Relaxed structures: LaNbO4

In LaNbO4, one Nb atom in 8 was replaced by Al, Ga or Rh. All runs used one cell of 48 atoms, in which the atoms and the lattice relaxed.

LaNbO4 (I41/a), relaxed in r2SCAN+D3(BJ)-ATM:
{"group": "I4_1/a", "origin": 2, "cell": {"a": 5.396, "c": 11.582}, "sites": [["La", "4b", 0, 0.25, 0.625], ["Nb", "4a", 0, 0.25, 0.125], ["O", "16f", 0.1621, 0.4928, 0.2113]]}

Al substituting for Nb in LaNbO4 (I41/a), 1 in 8, spin-polarized, relaxed in r2SCAN:
{"group": "I-4", "cell": {"a": 7.622, "c": 23.323}, "sites": [["Al", "2b", 0, 0, 0.5], ["La", "4e", 0, 0, 0.2497], ["La", "4f", 0, 0.5, 0.0009], ["La", "8g", 0.2451, 0.2486, 0.6242], ["Nb", "2a", 0, 0, 0], ["Nb", "2c", 0, 0.5, 0.25], ["Nb", "2d", 0, 0.5, 0.75], ["Nb", "8g", 0.247, 0.7497, 0.1267], ["O", "8g", 0.0383, 0.7017, 0.7936], ["O", "8g", 0.0394, 0.7027, 0.293], ["O", "8g", 0.0426, 0.793, 0.1684], ["O", "8g", 0.0447, 0.1961, 0.5392], ["O", "8g", 0.0457, 0.2011, 0.043], ["O", "8g", 0.0474, 0.7919, 0.6683], ["O", "8g", 0.0485, 0.2986, 0.4152], ["O", "8g", 0.0527, 0.2934, 0.9183]]}

Al substituting for Nb in LaNbO4 (I41/a), 1 in 8, spin-polarized, relaxed in PBEsol:
{"group": "I-4", "cell": {"a": 7.571, "c": 23.047}, "sites": [["Al", "2b", 0, 0, 0.5], ["La", "4e", 0, 0, 0.2495], ["La", "4f", 0, 0.5, 0.0003], ["La", "8g", 0.2445, 0.2476, 0.6238], ["Nb", "2a", 0, 0, 0], ["Nb", "2c", 0, 0.5, 0.25], ["Nb", "2d", 0, 0.5, 0.75], ["Nb", "8g", 0.2474, 0.7501, 0.1266], ["O", "8g", 0.0366, 0.7031, 0.7942], ["O", "8g", 0.0371, 0.7041, 0.2937], ["O", "8g", 0.0408, 0.1984, 0.5408], ["O", "8g", 0.0412, 0.7914, 0.1688], ["O", "8g", 0.044, 0.2029, 0.0434], ["O", "8g", 0.0461, 0.7899, 0.6691], ["O", "8g", 0.0479, 0.2975, 0.4159], ["O", "8g", 0.0498, 0.2901, 0.9188]]}

Al substituting for Nb in LaNbO4 (I41/a), 1 in 8, spin-polarized, relaxed in r2SCAN+D3(BJ)-ATM:
{"group": "I-4", "cell": {"a": 7.607, "c": 23.241}, "sites": [["Al", "2b", 0, 0, 0.5], ["La", "4e", 0, 0, 0.2497], ["La", "4f", 0, 0.5, 0.0009], ["La", "8g", 0.2451, 0.2486, 0.6242], ["Nb", "2a", 0, 0, 0], ["Nb", "2c", 0, 0.5, 0.25], ["Nb", "2d", 0, 0.5, 0.75], ["Nb", "8g", 0.2471, 0.7499, 0.1268], ["O", "8g", 0.0374, 0.7021, 0.7938], ["O", "8g", 0.0384, 0.7029, 0.2932], ["O", "8g", 0.0422, 0.7924, 0.1686], ["O", "8g", 0.0435, 0.1962, 0.5395], ["O", "8g", 0.0452, 0.2015, 0.0431], ["O", "8g", 0.047, 0.791, 0.6686], ["O", "8g", 0.0485, 0.2979, 0.4154], ["O", "8g", 0.0522, 0.2926, 0.9184]]}

Al substituting for Nb in LaNbO4 (I41/a), 1 in 8, spin-polarized, relaxed in HSE06:
{"group": "I-4", "cell": {"a": 7.608, "c": 23.35}, "sites": [["Al", "2b", 0, 0, 0.5], ["La", "4e", 0, 0, 0.2498], ["La", "4f", 0, 0.5, 0.0014], ["La", "8g", 0.2463, 0.2496, 0.6246], ["Nb", "2a", 0, 0, 0], ["Nb", "2c", 0, 0.5, 0.25], ["Nb", "2d", 0, 0.5, 0.75], ["Nb", "8g", 0.2474, 0.7494, 0.1267], ["O", "8g", 0.0402, 0.701, 0.7929], ["O", "8g", 0.0413, 0.7018, 0.2925], ["O", "8g", 0.0439, 0.7946, 0.168], ["O", "8g", 0.047, 0.2002, 0.0425], ["O", "8g", 0.0477, 0.7937, 0.6677], ["O", "8g", 0.0484, 0.1966, 0.5381], ["O", "8g", 0.0487, 0.2988, 0.4147], ["O", "8g", 0.0541, 0.2958, 0.9177]]}

Ga substituting for Nb in LaNbO4 (I41/a), 1 in 8, spin-polarized, relaxed in r2SCAN:
{"group": "I-4", "cell": {"a": 7.634, "c": 23.331}, "sites": [["Ga", "2b", 0, 0, 0.5], ["La", "4e", 0, 0, 0.2496], ["La", "4f", 0, 0.5, 0.0008], ["La", "8g", 0.2463, 0.2491, 0.6246], ["Nb", "2a", 0, 0, 0], ["Nb", "2c", 0, 0.5, 0.25], ["Nb", "2d", 0, 0.5, 0.75], ["Nb", "8g", 0.2484, 0.7494, 0.1266], ["O", "8g", 0.0386, 0.7017, 0.7934], ["O", "8g", 0.0396, 0.7025, 0.293], ["O", "8g", 0.0435, 0.2033, 0.5417], ["O", "8g", 0.0443, 0.7924, 0.1683], ["O", "8g", 0.0459, 0.2011, 0.0428], ["O", "8g", 0.0472, 0.7916, 0.6687], ["O", "8g", 0.0485, 0.2968, 0.4156], ["O", "8g", 0.0523, 0.2922, 0.9181]]}

Ga substituting for Nb in LaNbO4 (I41/a), 1 in 8, spin-polarized, relaxed in PBEsol:
{"group": "I-4", "cell": {"a": 7.585, "c": 22.972}, "sites": [["Ga", "2b", 0, 0, 0.5], ["La", "4e", 0, 0, 0.2491], ["La", "4f", 0, 0.5, 0.5008], ["La", "8g", 0.2463, 0.2472, 0.624], ["Nb", "2a", 0, 0, 0], ["Nb", "2c", 0, 0.5, 0.25], ["Nb", "2d", 0, 0.5, 0.75], ["Nb", "8g", 0.2496, 0.25, 0.8749], ["O", "8g", 0.0304, 0.205, 0.5445], ["O", "8g", 0.039, 0.7033, 0.7939], ["O", "8g", 0.0393, 0.7042, 0.2934], ["O", "8g", 0.0418, 0.2036, 0.0434], ["O", "8g", 0.0451, 0.2866, 0.9186], ["O", "8g", 0.0456, 0.7891, 0.1684], ["O", "8g", 0.0466, 0.2953, 0.4174], ["O", "8g", 0.0471, 0.789, 0.6692]]}

Ga substituting for Nb in LaNbO4 (I41/a), 1 in 8, spin-polarized, relaxed in r2SCAN+D3(BJ)-ATM:
{"group": "I-4", "cell": {"a": 7.618, "c": 23.245}, "sites": [["Ga", "2b", 0, 0, 0.5], ["La", "4e", 0, 0, 0.2496], ["La", "4f", 0, 0.5, 0.0007], ["La", "8g", 0.2463, 0.249, 0.6246], ["Nb", "2a", 0, 0, 0], ["Nb", "2c", 0, 0.5, 0.25], ["Nb", "2d", 0, 0.5, 0.75], ["Nb", "8g", 0.2485, 0.7495, 0.1266], ["O", "8g", 0.038, 0.702, 0.7936], ["O", "8g", 0.0388, 0.7028, 0.2932], ["O", "8g", 0.042, 0.2034, 0.542], ["O", "8g", 0.044, 0.7918, 0.1685], ["O", "8g", 0.0452, 0.2015, 0.043], ["O", "8g", 0.0469, 0.7907, 0.6689], ["O", "8g", 0.0483, 0.2961, 0.4158], ["O", "8g", 0.0517, 0.2913, 0.9182]]}

Ga substituting for Nb in LaNbO4 (I41/a), 1 in 8, spin-polarized, relaxed in HSE06:
{"group": "I-4", "cell": {"a": 7.619, "c": 23.369}, "sites": [["Ga", "2b", 0, 0, 0.5], ["La", "4e", 0, 0, 0.2499], ["La", "4f", 0, 0.5, 0.0014], ["La", "8g", 0.2477, 0.2503, 0.625], ["Nb", "2a", 0, 0, 0], ["Nb", "2c", 0, 0.5, 0.25], ["Nb", "2d", 0, 0.5, 0.75], ["Nb", "8g", 0.2485, 0.7491, 0.1268], ["O", "8g", 0.0401, 0.7011, 0.7928], ["O", "8g", 0.0411, 0.7016, 0.2925], ["O", "8g", 0.0451, 0.7942, 0.1681], ["O", "8g", 0.0471, 0.7934, 0.668], ["O", "8g", 0.0474, 0.2001, 0.0424], ["O", "8g", 0.0488, 0.204, 0.5403], ["O", "8g", 0.049, 0.2971, 0.4149], ["O", "8g", 0.0542, 0.2949, 0.9174]]}

Rh substituting for Nb in LaNbO4 (I41/a), 1 in 8, relaxed in r2SCAN:
{"group": "I-4", "cell": {"a": 7.634, "c": 23.304}, "sites": [["La", "4e", 0, 0, 0.2499], ["La", "4f", 0, 0.5, 0.0013], ["La", "8g", 0.2487, 0.7498, 0.3749], ["Nb", "2a", 0, 0, 0], ["Nb", "2c", 0, 0.5, 0.25], ["Nb", "2d", 0, 0.5, 0.75], ["Nb", "8g", 0.2492, 0.2502, 0.8756], ["O", "8g", 0.0351, 0.2, 0.5428], ["O", "8g", 0.0404, 0.2017, 0.0432], ["O", "8g", 0.0426, 0.7021, 0.7929], ["O", "8g", 0.0433, 0.7023, 0.2926], ["O", "8g", 0.0461, 0.2935, 0.9183], ["O", "8g", 0.0466, 0.2963, 0.4167], ["O", "8g", 0.0486, 0.7927, 0.1676], ["O", "8g", 0.0487, 0.7916, 0.6676], ["Rh", "2b", 0, 0, 0.5]]}

Rh substituting for Nb in LaNbO4 (I41/a), 1 in 8, relaxed in PBEsol:
{"group": "I-4", "cell": {"a": 7.583, "c": 23.059}, "sites": [["La", "4e", 0, 0, 0.2499], ["La", "4f", 0, 0.5, 0.0013], ["La", "8g", 0.2488, 0.7499, 0.3749], ["Nb", "2a", 0, 0, 0], ["Nb", "2c", 0, 0.5, 0.25], ["Nb", "2d", 0, 0.5, 0.75], ["Nb", "8g", 0.2492, 0.25, 0.8756], ["O", "8g", 0.0334, 0.2013, 0.5433], ["O", "8g", 0.0386, 0.2031, 0.0438], ["O", "8g", 0.0408, 0.7036, 0.7934], ["O", "8g", 0.0417, 0.7038, 0.2931], ["O", "8g", 0.0447, 0.2921, 0.9189], ["O", "8g", 0.045, 0.2953, 0.4171], ["O", "8g", 0.0469, 0.7911, 0.1682], ["O", "8g", 0.0472, 0.7899, 0.6682], ["Rh", "2b", 0, 0, 0.5]]}

Rh substituting for Nb in LaNbO4 (I41/a), 1 in 8, relaxed in r2SCAN+D3(BJ)-ATM:
{"group": "I-4", "cell": {"a": 7.619, "c": 23.218}, "sites": [["La", "4e", 0, 0, 0.2499], ["La", "4f", 0, 0.5, 0.0013], ["La", "8g", 0.2487, 0.7498, 0.3749], ["Nb", "2a", 0, 0, 0], ["Nb", "2c", 0, 0.5, 0.25], ["Nb", "2d", 0, 0.5, 0.75], ["Nb", "8g", 0.2492, 0.2502, 0.8756], ["O", "8g", 0.0343, 0.2002, 0.543], ["O", "8g", 0.0395, 0.202, 0.0434], ["O", "8g", 0.0417, 0.7024, 0.7931], ["O", "8g", 0.0425, 0.7027, 0.2928], ["O", "8g", 0.0458, 0.2928, 0.9185], ["O", "8g", 0.0462, 0.2955, 0.4169], ["O", "8g", 0.0482, 0.7918, 0.1678], ["O", "8g", 0.0483, 0.7907, 0.6678], ["Rh", "2b", 0, 0, 0.5]]}

Rh substituting for Nb in LaNbO4 (I41/a), 1 in 8, relaxed in HSE06:
{"group": "I-4", "cell": {"a": 7.615, "c": 23.324}, "sites": [["La", "4e", 0, 0, 0.2499], ["La", "4f", 0, 0.5, 0.0013], ["La", "8g", 0.2485, 0.7496, 0.3748], ["Nb", "2a", 0, 0, 0], ["Nb", "2c", 0, 0.5, 0.25], ["Nb", "2d", 0, 0.5, 0.75], ["Nb", "8g", 0.2492, 0.2501, 0.8756], ["O", "8g", 0.037, 0.1983, 0.5422], ["O", "8g", 0.0424, 0.2009, 0.0427], ["O", "8g", 0.0442, 0.7013, 0.7924], ["O", "8g", 0.0448, 0.7015, 0.2921], ["O", "8g", 0.047, 0.295, 0.9179], ["O", "8g", 0.0476, 0.2982, 0.4163], ["O", "8g", 0.0493, 0.7945, 0.1672], ["O", "8g", 0.0494, 0.7932, 0.6671], ["Rh", "2b", 0, 0, 0.5]]}
